Relaxed structures: GaAl3PAs3

In GaAl3PAs3, a fraction x of the As atoms was replaced by Sb. Every composition used one cell of 8 atoms with 3 of these sites, and the atoms and the lattice relaxed.

GaAl3PAs3 (Pm), relaxed in r2SCAN (our DFT code):
{"group": "Pm", "cell": {"a": 6.527, "b": 3.968, "c": 6.868, "beta": 90.02}, "sites": [["Al", "1a", 0.5031, 0, 0.8402], ["Al", "1b", 0.0008, 0.5, 0.667], ["Al", "1b", 0.5034, 0.5, 0.3263], ["As", "1a", 0.1263, 0, 0.8355], ["As", "1b", 0.1248, 0.5, 0.3312], ["As", "1b", 0.625, 0.5, 0.6659], ["Ga", "1a", 0.9892, 0, 0.1666], ["P", "1a", 0.6234, 0, 0.1674]]}

GaAl3PSbAs2 (Pm), relaxed in r2SCAN (our DFT code):
{"group": "Pm", "cell": {"a": 6.668, "b": 4.052, "c": 7.028, "beta": 90.01}, "sites": [["Al", "1a", 0.4944, 0, 0.1435], ["Al", "1b", 0.0229, 0.5, 0.3337], ["Al", "1b", 0.4954, 0.5, 0.6888], ["As", "1a", 0.1266, 0, 0.1592], ["As", "1b", 0.1224, 0.5, 0.6743], ["Ga", "1a", 0.9838, 0, 0.8335], ["P", "1a", 0.622, 0, 0.8306], ["Sb", "1b", 0.6284, 0.5, 0.3365]]}

GaAl3PSbAs2 (Pm), relaxed in PBEsol (VASP):
{"group": "Pm", "cell": {"a": 6.653, "b": 4.05, "c": 7.022, "beta": 90.02}, "sites": [["Al", "1a", 0.495, 0, 0.1426], ["Al", "1b", 0.0245, 0.5, 0.334], ["Al", "1b", 0.4952, 0.5, 0.6899], ["As", "1a", 0.1262, 0, 0.1581], ["As", "1b", 0.1216, 0.5, 0.6754], ["Ga", "1a", 0.9828, 0, 0.8332], ["P", "1a", 0.6224, 0, 0.8297], ["Sb", "1b", 0.6284, 0.5, 0.3371]]}

GaAl3PSb2As (Pm), relaxed in r2SCAN (our DFT code):
{"group": "Pm", "cell": {"a": 6.809, "b": 4.134, "c": 7.167, "beta": 90.06}, "sites": [["Al", "1a", 0.4893, 0, 0.8547], ["Al", "1b", 0.0144, 0.5, 0.6833], ["Al", "1b", 0.5166, 0.5, 0.3093], ["As", "1a", 0.1255, 0, 0.8412], ["Ga", "1a", 0.9763, 0, 0.1539], ["P", "1a", 0.624, 0, 0.1621], ["Sb", "1b", 0.1247, 0.5, 0.328], ["Sb", "1b", 0.6253, 0.5, 0.6675]]}

GaAl3PSb2As (Pm), relaxed in PBEsol (VASP):
{"group": "Pm", "cell": {"a": 6.791, "b": 4.131, "c": 7.156, "beta": 90.04}, "sites": [["Al", "1a", 0.4895, 0, 0.8553], ["Al", "1b", 0.0153, 0.5, 0.6833], ["Al", "1b", 0.5171, 0.5, 0.3083], ["As", "1a", 0.1252, 0, 0.8421], ["Ga", "1a", 0.9754, 0, 0.1543], ["P", "1a", 0.6241, 0, 0.1625], ["Sb", "1b", 0.1244, 0.5, 0.3273], ["Sb", "1b", 0.625, 0.5, 0.667]]}

GaAl3PSb3 (Pm), relaxed in PBEsol (VASP):
{"group": "Pm", "cell": {"a": 6.93, "b": 4.214, "c": 7.305, "beta": 90.06}, "sites": [["Al", "1a", 0.5125, 0, 0.1419], ["Al", "1b", 0.0072, 0.5, 0.3344], ["Al", "1b", 0.5107, 0.5, 0.6901], ["Ga", "1a", 0.9674, 0, 0.8331], ["P", "1a", 0.622, 0, 0.8302], ["Sb", "1a", 0.129, 0, 0.1567], ["Sb", "1b", 0.1224, 0.5, 0.6772], ["Sb", "1b", 0.6248, 0.5, 0.3363]]}
